Relaxed structures: Cu2InAlO4

Films of Cu2InAlO4 with (010) faces were cut to different thicknesses. Each has the bulk's composition, and bare surfaces. Indices refer to the conventional cell of the ordered crystal (C2/m). On the hexagonal axes of the simpler crystal in which Al and In aren't told apart, (010) is of the type {11-20}. The in-plane lattice was held at the bulk's, and all atoms relaxed.

The (010) surface of Cu2InAlO4 (C2/m), 4.6 Å film, relaxed in PBEsol (VASP):
24
Lattice="5.4254 -0.0001 0 -1.6534 11.3982 0 0 0 16.0534" pbc="T T F"
O 3.326 4.747 6.399
O 0.446 6.651 6.399
In 0 0 6.498
O 3.659 1.065 6.604
Cu 3.509 2.901 6.609
Cu 0.263 8.497 6.609
O 0.113 10.333 6.604
Al 1.886 5.699 6.734
Al 2.713 0 8.027
O 1.158 1.049 8.027
Cu 1.197 2.843 8.027
O 1.055 4.661 8.027
In -0.827 5.699 8.027
O 2.717 6.738 8.027
Cu 2.575 8.555 8.027
O 2.615 10.35 8.027
Al 1.886 5.699 9.32
O 3.659 1.065 9.449
Cu 3.509 2.901 9.444
Cu 0.263 8.497 9.444
O 0.113 10.333 9.449
In 0 0 9.556
O 3.326 4.747 9.655
O 0.446 6.651 9.655

The (010) surface of Cu2InAlO4 (C2/m), 6.1 Å film, relaxed in PBEsol (VASP):
32
Lattice="5.4254 -0.0001 0 -1.6534 11.3982 0 0 0 17.5801" pbc="T T F"
O 3.27 4.753 6.421
O 0.502 6.645 6.421
In 0 0 6.513
O 3.647 1.073 6.523
O 0.125 10.325 6.523
Cu 3.468 2.909 6.591
Cu 0.304 8.49 6.591
Al 1.886 5.699 6.972
Al 2.713 0 7.787
In -0.827 5.699 7.856
O 1.125 1.033 7.991
O 2.647 10.365 7.991
Cu 1.117 2.846 8.172
O 1.047 4.681 8.211
O 2.725 6.718 8.211
Cu 2.655 8.552 8.172
O 3.552 1.019 9.369
Cu 3.481 2.853 9.408
Cu 0.291 8.545 9.408
O 0.22 10.38 9.369
O 3.474 4.666 9.589
O 0.298 6.732 9.589
In 0 0 9.724
Al 1.886 5.699 9.793
Al 2.713 0 10.608
Cu 1.131 2.791 10.989
Cu 2.641 8.608 10.989
O 0.951 4.626 11.057
In -0.827 5.699 11.067
O 2.821 6.772 11.057
O 1.328 0.946 11.159
O 2.444 10.453 11.159

The (010) surface of Cu2InAlO4 (C2/m), 7.6 Å film, relaxed in PBEsol (VASP):
40
Lattice="5.4254 -0.0001 0 -1.6534 11.3982 0 0 0 19.1068" pbc="T T F"
O 3.295 4.758 6.369
O 0.477 6.64 6.369
In 0 0 6.487
Cu 3.478 2.917 6.621
Cu 0.294 8.481 6.621
O 3.658 1.092 6.661
O 0.114 10.306 6.661
Al 1.886 5.699 6.849
In -0.827 5.699 7.868
Al 2.713 0 7.992
O 1.127 1.042 7.989
O 2.645 10.356 7.989
Cu 1.172 2.851 8.139
O 1.085 4.68 8.13
O 2.687 6.718 8.13
Cu 2.6 8.548 8.139
In 0 0 9.553
O 3.493 0.98 9.553
Cu 3.51 2.835 9.553
O 3.54 4.692 9.553
Al 1.886 5.699 9.553
O 0.232 6.706 9.553
Cu 0.262 8.563 9.553
O 0.279 10.419 9.553
Cu 1.172 2.851 10.968
O 1.085 4.68 10.977
O 2.687 6.718 10.977
Cu 2.6 8.548 10.968
Al 2.713 0 11.115
O 1.127 1.042 11.118
O 2.645 10.356 11.118
In -0.827 5.699 11.239
Al 1.886 5.699 12.257
O 3.658 1.092 12.446
O 0.114 10.306 12.446
Cu 3.478 2.917 12.486
Cu 0.294 8.481 12.486
In 0 0 12.62
O 3.295 4.758 12.738
O 0.477 6.64 12.738
